Relaxed structures: Ga3AsSb2

Films of Ga3AsSb2 with (100) faces were cut to different thicknesses. Each has the bulk's composition, and bare surfaces. Indices refer to the conventional cell of the ordered crystal (Imm2). On the cubic axes of the simpler crystal in which As and Sb aren't told apart, (100) is of the type {110}. The in-plane lattice was held at the bulk's, and all atoms relaxed.

The (100) surface of Ga3AsSb2 (Imm2), 4.3 Å film, relaxed in PBE (GPAW):
12
Lattice="12.8661 0 0 0 6.0531 0 0 0 15.15" pbc="T T F"
Sb 2.178 4.306 6.139
Sb 10.688 4.306 6.139
As 6.433 4.315 6.393
Ga 0 3.18 7.204
Ga 4.366 3.296 7.315
Ga 8.5 3.296 7.315
Ga 2.067 0.269 7.836
Ga 10.799 0.269 7.836
Ga 6.433 0.153 7.947
As 0 1.288 8.758
Sb 4.255 1.28 9.012
Sb 8.611 1.28 9.012

The (100) surface of Ga3AsSb2 (Imm2), 6.4 Å film, relaxed in PBE (GPAW):
18
Lattice="12.8661 0 0 0 6.0531 0 0 0 17.2973" pbc="T T F"
Sb 2.137 4.577 6.212
Sb 10.729 4.577 6.212
As 6.433 4.57 6.342
Ga 0 3.151 6.95
Ga 4.385 3.312 6.917
Ga 8.481 3.312 6.917
As 0 1.296 8.649
Sb 4.309 1.271 8.649
Sb 8.557 1.271 8.649
Ga 6.433 5.628 8.65
Ga 2.047 5.816 8.649
Ga 10.82 5.816 8.649
Ga 0 3.151 10.347
Ga 4.385 3.313 10.382
Ga 8.481 3.313 10.382
As 6.433 4.57 10.957
Sb 2.137 4.577 11.085
Sb 10.729 4.577 11.085
